Relaxed structures: GaAlS2Se

One point defect at a time was put into GaAlS2Se: Al vacancy; Ga-on-Al antisite; S vacancy (2-fold site). The perfect cell has 30 atoms. Its lattice was held, and the atoms relaxed.

GaAlS2Se (Cm), relaxed in r2SCAN:
{"group": "Cm", "cell": {"a": 12.427, "b": 3.753, "c": 5.477, "beta": 115.08}, "sites": [["Al", "2a", 0.1557, 0, 0.1584], ["Ga", "2a", 0.34, 0.5, 0.8544], ["S", "2a", 0.1673, 0.5, 0.9225], ["S", "2a", 0.4993, 0.5, 0.2433], ["Se", "2a", 0.3377, 0, 0.5714]]}

GaAlS2Se (Cm), relaxed in PBEsol:
{"group": "Cm", "cell": {"a": 12.294, "b": 3.727, "c": 5.404, "beta": 114.94}, "sites": [["Al", "2a", 0.1555, 0, 0.1599], ["Ga", "2a", 0.34, 0.5, 0.855], ["S", "2a", 0.1632, 0.5, 0.9123], ["S", "2a", 0.4988, 0.5, 0.2534], ["Se", "2a", 0.3425, 0, 0.5694]]}

GaAlS2Se (Cm), relaxed in r2SCAN+D3(BJ)-ATM:
{"group": "Cm", "cell": {"a": 12.355, "b": 3.737, "c": 5.415, "beta": 115.07}, "sites": [["Al", "2a", 0.1553, 0, 0.1579], ["Ga", "2a", 0.3402, 0.5, 0.8553], ["S", "2a", 0.1655, 0.5, 0.9173], ["S", "2a", 0.4996, 0.5, 0.2491], ["Se", "2a", 0.3394, 0, 0.5704]]}

A neutral Al vacancy in GaAlS2Se (Cm), 30-atom cell, spin-polarized, relaxed in r2SCAN:
29
Lattice="-3.8901 -5.6288 -4.9624 3.8901 -5.6288 4.9624 -4.6468 0 9.9194" pbc="T T T"
S -4.482 -5.629 -3.674
Ga -1.721 -7.53 -0.648
Ga -1.721 -3.728 -0.648
S -0.538 -7.379 1.268
S -0.538 -3.879 1.268
S -6.567 -5.629 1.679
Se -4.349 -5.629 2.244
Se -3.371 -9.391 2.82
Se -3.371 -1.867 2.82
Ga -4.147 -7.463 4.029
Ga -4.147 -3.795 4.029
Ga 2.342 -5.629 4.248
S -0.047 -9.309 4.542
S 0.039 -5.629 4.47
S -0.047 -1.948 4.542
Al -0.691 -7.478 5.577
Al -0.691 -3.78 5.577
S -2.902 -7.301 5.884
Al -6.962 -5.629 5.893
S -2.902 -3.956 5.884
Se -5.533 -9.354 7.862
Se -5.639 -5.629 7.899
Se -5.533 -1.904 7.862
Ga 0.272 -5.629 9.381
S -2.478 -9.362 9.645
S -2.478 -1.896 9.645
S -2.102 -5.629 9.741
Al -3.005 -7.468 10.836
Al -3.005 -3.789 10.836

A neutral Al vacancy in GaAlS2Se (Cm), 30-atom cell, spin-polarized, relaxed in PBEsol:
29
Lattice="-3.8572 -5.5909 -4.9088 3.8572 -5.5909 4.9088 -4.5796 0 9.7903" pbc="T T T"
S -4.47 -5.591 -3.587
Ga -1.696 -7.478 -0.637
Ga -1.696 -3.703 -0.637
S -0.561 -7.336 1.305
S -0.561 -3.845 1.305
S -6.506 -5.591 1.672
Se -4.28 -5.591 2.146
Se -3.261 -9.323 2.768
Se -3.261 -1.858 2.768
Ga -4.088 -7.399 3.964
Ga -4.088 -3.783 3.964
Ga 2.323 -5.591 4.206
S 0.021 -5.591 4.363
S -0.064 -9.269 4.467
S -0.064 -1.913 4.467
Al -0.682 -7.426 5.523
Al -0.682 -3.755 5.523
Al -6.881 -5.591 5.816
S -2.891 -7.247 5.854
S -2.891 -3.935 5.854
Se -5.402 -9.29 7.748
Se -5.402 -1.892 7.748
Se -5.501 -5.591 7.787
Ga 0.289 -5.591 9.273
S -2.467 -9.299 9.477
S -2.467 -1.882 9.477
S -2.082 -5.591 9.573
Al -2.964 -7.419 10.708
Al -2.964 -3.763 10.708

A neutral Al vacancy in GaAlS2Se (Cm), 30-atom cell, spin-polarized, relaxed in r2SCAN+D3(BJ)-ATM:
29
Lattice="-3.8742 -5.6049 -4.9124 3.8742 -5.6049 4.9124 -4.6064 0 9.8026" pbc="T T T"
S -4.473 -5.605 -3.613
Ga -1.714 -7.494 -0.646
Ga -1.714 -3.716 -0.646
S -0.548 -7.335 1.277
S -0.548 -3.874 1.277
S -6.515 -5.605 1.662
Se -4.294 -5.605 2.206
Se -3.319 -9.346 2.779
Se -3.319 -1.864 2.779
Ga -4.108 -7.43 3.99
Ga -4.108 -3.78 3.99
Ga 2.326 -5.605 4.209
S 0.026 -5.605 4.404
S -0.055 -9.274 4.465
S -0.055 -1.936 4.465
Al -0.689 -7.451 5.521
Al -0.689 -3.759 5.521
Al -6.92 -5.605 5.812
S -2.888 -7.284 5.856
S -2.888 -3.925 5.856
Se -5.473 -9.316 7.761
Se -5.569 -5.605 7.792
Se -5.473 -1.893 7.761
Ga 0.298 -5.605 9.278
S -2.463 -9.319 9.511
S -2.463 -1.891 9.511
S -2.082 -5.605 9.598
Al -2.979 -7.432 10.706
Al -2.979 -3.778 10.706

A neutral Ga-on-Al antisite in GaAlS2Se (Cm), 30-atom cell, relaxed in r2SCAN:
30
Lattice="-3.8901 -5.6288 -4.9624 3.8901 -5.6288 4.9624 -4.6468 0 9.9194" pbc="T T T"
Ga -1.657 -7.505 -0.722
Ga -1.657 -3.753 -0.722
Ga -4.657 -5.629 0.806
S -0.576 -7.506 1.205
S -0.576 -3.752 1.205
Se -3.34 -9.379 2.834
Se -3.32 -5.629 2.845
Se -3.34 -1.878 2.834
Ga -3.971 -7.506 4.243
Ga 2.242 -5.629 4.236
Ga -3.971 -3.751 4.243
S -0.069 -9.37 4.555
S -6.275 -7.504 4.573
S -0.06 -5.629 4.577
S -6.275 -3.754 4.573
S -0.069 -1.888 4.555
Al -0.749 -7.507 5.744
Al -6.968 -5.629 5.745
Al -0.749 -3.751 5.744
S -2.891 -7.508 6.171
S 3.317 -5.629 6.166
S -2.891 -3.75 6.171
Se -5.669 -9.38 7.79
Se -5.669 -5.629 7.795
Se -5.669 -1.878 7.79
Ga -0.087 -5.629 9.193
S -2.39 -5.629 9.533
Al -3.081 -7.505 10.703
Al -3.081 -3.752 10.703
S 0.96 -5.629 11.143

A neutral Ga-on-Al antisite in GaAlS2Se (Cm), 30-atom cell, relaxed in PBEsol:
30
Lattice="-3.8572 -5.5909 -4.9088 3.8572 -5.5909 4.9088 -4.5796 0 9.7903" pbc="T T T"
Ga -1.642 -7.455 -0.713
Ga -1.642 -3.727 -0.713
Ga -4.609 -5.591 0.797
S -0.597 -7.456 1.239
S -0.597 -3.726 1.239
Se -3.235 -9.316 2.784
Se -3.217 -5.591 2.794
Se -3.235 -1.866 2.784
Ga -3.921 -7.455 4.187
Ga 2.225 -5.591 4.19
Ga -3.921 -3.726 4.187
S -0.088 -9.309 4.451
S -0.08 -5.591 4.47
S -0.088 -1.872 4.451
Al -0.737 -7.457 5.68
Al -6.89 -5.591 5.67
Al -0.737 -3.725 5.68
S -2.878 -7.457 6.14
S 3.262 -5.591 6.146
S -2.878 -3.724 6.14
Se -5.531 -9.316 7.675
Se -5.532 -5.591 7.681
Se -5.531 -1.865 7.675
Ga -0.071 -5.591 9.084
S -2.37 -9.32 9.364
S -2.376 -5.591 9.362
S -2.37 -1.862 9.364
Al -3.035 -7.455 10.574
Al -3.035 -3.727 10.574
S 0.943 -5.591 11.056

A neutral Ga-on-Al antisite in GaAlS2Se (Cm), 30-atom cell, relaxed in r2SCAN+D3(BJ)-ATM:
30
Lattice="-3.8742 -5.6049 -4.9124 3.8742 -5.6049 4.9124 -4.6064 0 9.8026" pbc="T T T"
Ga -1.648 -7.473 -0.712
Ga -1.648 -3.737 -0.712
Ga -4.632 -5.605 0.789
S -0.58 -7.474 1.218
S -0.58 -3.736 1.218
Se -3.293 -9.34 2.794
Se -3.274 -5.605 2.804
Se -3.293 -1.87 2.794
Ga -3.941 -7.474 4.195
Ga 2.236 -5.605 4.196
Ga -3.941 -3.736 4.195
S -0.073 -9.33 4.479
S -0.065 -5.605 4.501
S -0.073 -1.879 4.479
Al -0.741 -7.475 5.678
Al -6.924 -5.605 5.669
Al -0.741 -3.735 5.678
S -2.875 -7.476 6.126
S 3.296 -5.605 6.13
S -2.875 -3.734 6.126
Se -5.603 -9.34 7.69
Se -5.603 -5.605 7.695
Se -5.603 -1.87 7.69
Ga -0.073 -5.605 9.095
S -2.369 -9.343 9.4
S -2.374 -5.605 9.398
S -2.369 -1.867 9.4
Al -3.053 -7.474 10.577
Al -3.053 -3.736 10.577
S 0.961 -5.605 11.048

A neutral S vacancy (2-fold site) in GaAlS2Se (Cm), 30-atom cell, relaxed in r2SCAN:
29
Lattice="-3.8901 -5.6288 -4.9624 3.8901 -5.6288 4.9624 -4.6468 0 9.9194" pbc="T T T"
Ga -1.708 -7.53 -0.806
Ga -1.708 -3.727 -0.806
Al -4.659 -5.629 0.815
S -0.609 -7.61 1.127
S -0.609 -3.648 1.127
Se -3.326 -5.629 2.848
Se -3.35 -9.375 2.898
Se -3.35 -1.883 2.898
Ga -3.965 -7.478 4.285
Ga -3.965 -3.78 4.285
Ga 2.724 -5.629 4.452
S -0.098 -9.369 4.602
S -0.098 -1.889 4.602
S 0.278 -5.629 4.743
Al -7.267 -5.629 5.514
Al -0.696 -7.463 5.769
Al -0.696 -3.794 5.769
S -2.845 -7.444 6.186
S -2.845 -3.814 6.186
Se -5.997 -5.629 7.641
Se -5.673 -9.379 7.749
Se -5.673 -1.878 7.749
Ga -0.108 -5.629 9.241
S -2.403 -9.369 9.51
S -2.431 -5.629 9.504
S -2.403 -1.888 9.51
Al -3.097 -7.497 10.685
Al -3.097 -3.76 10.685
S 0.977 -5.629 11.17

A neutral S vacancy (2-fold site) in GaAlS2Se (Cm), 30-atom cell, relaxed in PBEsol:
29
Lattice="-3.8572 -5.5909 -4.9088 3.8572 -5.5909 4.9088 -4.5796 0 9.7903" pbc="T T T"
Ga -1.687 -7.484 -0.794
Ga -1.687 -3.698 -0.794
Al -4.613 -5.591 0.803
S -0.629 -7.58 1.165
S -0.629 -3.602 1.165
Se -3.254 -9.312 2.849
Se -3.222 -5.591 2.796
Se -3.254 -1.87 2.849
Ga -3.917 -7.424 4.231
Ga -3.917 -3.758 4.231
Ga 2.685 -5.591 4.418
S -0.117 -9.306 4.494
S -0.117 -1.876 4.494
S 0.265 -5.591 4.632
Al -7.2 -5.591 5.457
Al -0.687 -7.415 5.702
Al -0.687 -3.766 5.702
S -2.832 -7.39 6.156
S -2.832 -3.791 6.156
Se -5.849 -5.591 7.529
Se -5.53 -9.318 7.634
Se -5.53 -1.864 7.634
Ga -0.1 -5.591 9.131
S -2.383 -9.308 9.346
S -2.422 -5.591 9.336
S -2.383 -1.874 9.346
Al -3.05 -7.449 10.56
Al -3.05 -3.733 10.56
S 0.956 -5.591 11.082

A neutral S vacancy (2-fold site) in GaAlS2Se (Cm), 30-atom cell, relaxed in r2SCAN+D3(BJ)-ATM:
29
Lattice="-3.8742 -5.6049 -4.9124 3.8742 -5.6049 4.9124 -4.6064 0 9.8026" pbc="T T T"
Ga -1.692 -7.498 -0.791
Ga -1.692 -3.711 -0.791
Al -4.634 -5.605 0.795
S -0.612 -7.577 1.149
S -0.612 -3.633 1.149
Se -3.28 -5.605 2.806
Se -3.306 -9.336 2.852
Se -3.306 -1.874 2.852
Ga -3.939 -7.446 4.235
Ga -3.939 -3.764 4.235
Ga 2.706 -5.605 4.423
S -0.101 -9.331 4.521
S -0.101 -1.879 4.521
S 0.269 -5.605 4.656
Al -7.225 -5.605 5.453
Al -0.691 -7.433 5.696
Al -0.691 -3.777 5.696
S -2.831 -7.413 6.139
S -2.831 -3.796 6.139
Se -5.918 -5.605 7.546
Se -5.604 -9.341 7.654
Se -5.604 -1.868 7.654
Ga -0.098 -5.605 9.139
S -2.387 -9.329 9.381
S -2.417 -5.605 9.372
S -2.387 -1.881 9.381
Al -3.067 -7.465 10.566
Al -3.067 -3.745 10.566
S 0.978 -5.605 11.07
